K8CoCuP4 (P2/m)

This crystal was built from K4PtP2 (R-3m) by replacing Pt by Cu, then replacing 50% of the Cu by Co in an ordered pattern. Under PBEsol, the cell relaxed in another spin state than its last run found. The relaxed state has a net moment of 1.0 μB per cell, against 1.4, and lies 0.051 eV per cell higher. The last PBEsol run on this cell left a force of 0.08 eV/Å, so it isn't at rest in the electronic state that this run found.

GPAW relaxed the cell in PBEsol, with GPAW's PBE PAW data sets, plane waves to 650 eV, Gaussian smearing of 0.1 eV. A copy was also relaxed with the machine-learned potential MACE-MPA-0.

Computing times, on virtual CPUs of a shared AMD EPYC server
Method | k-points | One run
PBEsol (GPAW) | 6×4×4 | 18 min on 8 CPUs
MACE-MPA-0 | n/a | under 1 s on 1 CPU
PBEsol+DMFT (w2dynamics) | 6×4×4 | not given
One run is the wall time to compute the 14-atom cell from scratch, at fixed geometry with those k-points, plus any analysis of its bands, orbitals and charges, which differs between methods. DMFT's k-points and times are for primitive cells, which can have fewer atoms, and one run covers its bands and all the iterations of its loop.

The formation energy's elemental references include orthorhombic P. The spins were started parallel, and another order may lie lower.

Property | Method and value
Formation energy (eV/atom) | PBEsol gives −0.201, MACE-MPA-0 gives −0.265
Spin moment per atom (μB) | PBEsol gives 0.10
Volume per atom (Å³) | PBEsol gives 32.34, MACE-MPA-0 gives 33.82
Bulk modulus (GPa) | MACE-MPA-0 gives 17

It has no band gap in PBEsol, and the states at the Fermi level are mainly Co d and P p. Dynamical mean-field theory (PBEsol+DMFT in w2dynamics; U = 7.3 eV and J = 0.88 eV on Co d; a static U of 2 eV on P p) describes the paramagnet at 600 K. Such results depend on U and J, and some true Mott insulators stay metals. The paramagnet is a metal whose carriers scatter off the localised d electrons of Co, so no mass enhancement is given. It has unscreened d moments of up to 1.9 μB.

At 0 K, MACE-MPA-0 finds no imaginary vibration in a supercell of 28 atoms. Its PBEsol energy of mixing from K4CuP2 and K4CoP2 in the R-3m structure is −5 meV/atom.

The crystal is monoclinic (P2/m). Its primitive cell in extended XYZ format, in Å:
14
Lattice="2.7541 -4.7702 0 -2.7473 -1.5861 -8.6337 8.2454 4.7605 -0.0015" pbc="T T T"
P 5.495 3.172 -6.516
P 2.752 -1.591 -6.476
P 0.003 0.002 -2.119
P 5.5 -0.005 -2.16
K 5.5 3.175 -3.207
K 2.749 -1.593 -3.234
K -0.002 -0.001 -5.428
K 5.503 -0.003 -5.402
K 0.016 -3.171 -7.555
K 2.732 1.577 -7.484
K 8.236 1.575 -1.08
K 2.766 1.597 -1.151
Co 0 0 0
Cu 5.5 -0.005 -0.001